Monoclinic CuSb2VO6 from first principles

The starting structure is that of Bi2MnNiO6 (P21/c), with Mn replaced by V, Ni replaced by Cu, and Bi replaced by Sb.

Method
VASP relaxed the atoms and the lattice in PBE+U, with PBE PAW potentials (O, V_pv, Cu, Sb), a 520 eV cutoff, Gaussian smearing of 0.05 eV, U = 3.25 eV on V d and 5×3×3 k-points along the computed cell's own vectors. r2SCAN was run once at that geometry, with no U, from the same starting spins. The spins are collinear and spin–orbit coupling is left out, so no moment has an orbital part. An atom's moment is the part within a sphere round it, so the atoms' moments needn't add up to the cell's.

Computing times, on virtual CPUs of a shared Intel Xeon server
Method | k-points | Work | Runs | Total CPU time
PBE+U (VASP) | 5×3×3 | 1 cell of 20 atoms, relaxed | 4 | 92 min
r2SCAN (VASP) | 5×3×3 | 1 cell of 20 atoms, fixed geometry | 1 | 71 min
A total includes any relaxation, mostly from another method's geometry, and further runs for band edges, spin states, other properties or references, whose cells and meshes can differ.

A machine-learned potential finds that the relaxed structure, once disturbed, distorts and gains about 18 meV per atom or more. The atoms moved far, or the cell changed much in shape, as it relaxed. So its bonds may not be those of the starting structure. The PBE+U formation energy is against the pure elements, each relaxed by the same method but with no U on V. It includes the fitted corrections of Wang et al. (2021) that the Materials Project uses: −0.687 eV for each O and −1.700 eV for each V. In a test on known compounds, such values lay typically 0.05 eV per atom from measured enthalpies, and over 0.18 in one case of ten. It doesn't show whether the crystal is stable against other compounds.

Structure
The crystal is monoclinic, P21/c (No. 14), with a = 5.441 Å, b = 8.070 Å, c = 8.775 Å, β = 127.7°. These and the sites are of the conventional cell, and the computed one has 20 atoms.

Element | Site | Position | Spin moment in PBE+U (μB) | Spin moment in r2SCAN (μB)
O | 4e | 0.2713, 0.3181, 0.0933 | 0.00 | 0.00
O | 4e | 0.7302, 0.3726, 0.0199 | 0.00 | 0.00
O | 4e | 0.2194, 0.5942, 0.2607 | 0.00 | 0.00
V | 2c | 0, 0, 1/2 | 0.00 | 0.00
Cu | 2b | 1/2, 0, 0 | 0.00 | 0.00
Sb | 4e | 0.7295, 0.3450, 0.2457 | 0.00 | 0.00

Results
Property | Method and value
Net spin moment of the 20-atom cell | PBE+U gives 0.00 μB, r2SCAN gives 0.00 μB
Formation energy | PBE+U gives −1.718 eV/atom
Volume | PBE+U gives 15.25 Å³ per atom

In PBE+U the state given has no atom with a moment of 0.1 μB or more, and a gap at the computed k-points. Its spins started with sizes of 3 μB on V and 1 μB on Cu. The crystal was first relaxed from a start with parallel spins, and one other pattern of signs was then tried at that geometry. That ended with much the same moments as the first. An order that wasn't tried may lie lower. The relaxation kept the symmetry of the atoms and their starting spins. Any distortions of under 0.02 Å were then averaged out.